TaFeIrAl (F-43m)

The starting structure is a calculated one from the Open Quantum Materials Database.

Method
Structure relaxed by r2SCAN in our DFT code. Also run on that structure: LDA+SOC (VASP). Relaxed separately: the hybrid HSE06 (our DFT code) and PBEsol (our DFT code).

Computing times, on virtual CPUs of a shared AMD EPYC server
Method | k-points | One run
r2SCAN (our DFT code) | 10×10×10 | 40 s on 1 CPU
r2SCAN (GPAW) | 10×10×10 | not given
PBEsol (our DFT code) | 10×10×10 | 18 s on 1 CPU
LDA+SOC (VASP) | 10×10×10 | not given
mBEEF (VASP) | 10×10×10 | not given
revTPSS (VASP) | 10×10×10 | not given
HSE06 (our DFT code) | 8×8×8 | 45 s on 4 CPUs
RPA@PBEsol (VASP) | n/a | not given
PBEsol+DMFT (w2dynamics) | 18×18×18 | not given
One run is the wall time to compute the 4-atom cell from scratch, at fixed geometry with those k-points, plus any analysis of its bands, orbitals and charges, which differs between methods. The RPA's time for a cell covers about twenty starts of its program, on the primitive cell and several k-meshes, which count as one run. DMFT's k-points and times are for primitive cells, which can have fewer atoms, and one run covers its bands and all the iterations of its loop.

r2SCAN tends to overstate a metal's moments. The Fermi velocity is from interpolated bands, which at times puts it 10 to 20% too low. HSE06 tends to make a metal's bands too wide and its moments too large, so a GGA is often nearer to measurement. The density of states is a broadened average over interpolated bands, and can be 20% or more from the value at the Fermi level itself. The spins were started parallel, and another order may lie lower.

Structure
The crystal is cubic (F-43m). Its primitive cell in extended XYZ format, in Å:
4
Lattice="0 3.0488 3.0488 3.0488 0 3.0488 3.0488 3.0488 0" pbc="T T T"
Al 3.049 3.049 3.049
Fe 4.573 4.573 4.573
Ta 0 0 0
Ir 1.524 1.524 1.524

Stability
At 0 K, r2SCAN finds no imaginary vibration at the zone centre. The RPA's numerical error is about 5 meV per atom in a crystal with a clear gap and 15 in one without (40 in a magnetic metal), or at times three times that, so it doesn't resolve smaller differences. Its formation energies count from magnetic elements whose own energies can be 0.1 to 0.2 eV per atom off. In RPA@PBEsol (VASP), at the r2SCAN geometry and so with some strain energy, this crystal's formation energy from the elements is −0.564 eV/atom.

Properties
Property | r2SCAN | HSE06 | PBEsol | LDA+SOC
Formation energy (eV/atom) | −0.587 | −0.577 | −0.572 | n/a
Spin moment per atom (μB) | 0.25 | 0.25 | 0.25 | 0.24
Volume per atom (Å³) | 14.17 | 14.18 | 13.94 | n/a
Bulk modulus (GPa) | n/a | 235 | 244 | n/a
Density of states at E_F (states/eV per atom) | 0.31 | 0.22 | 0.43 | 0.49
Shear modulus (GPa) | n/a | n/a | 76 | n/a
Debye temperature from elasticity (K) | n/a | n/a | 329 | n/a
Highest phonon at Γ (cm⁻¹) | 304 | 301 | 305 | n/a
Mean Fermi velocity (10⁵ m/s) | 3.9 | n/a | 3.2 | n/a

It has no band gap in r2SCAN. It has none in HSE06 either. The machine-learned potential PET-OMat-S disagrees on the shear modulus, giving 48 GPa. Dynamical mean-field theory (PBEsol+DMFT in w2dynamics; U = 6.6 eV and J = 0.82 eV on Fe d) describes the paramagnet at 600 K. Such results depend on U and J. The paramagnet is a metal whose quasiparticles are damped, so its mass enhancement is rough. It has a mass enhancement of 2.9 and unscreened d moments of up to 1.1 μB.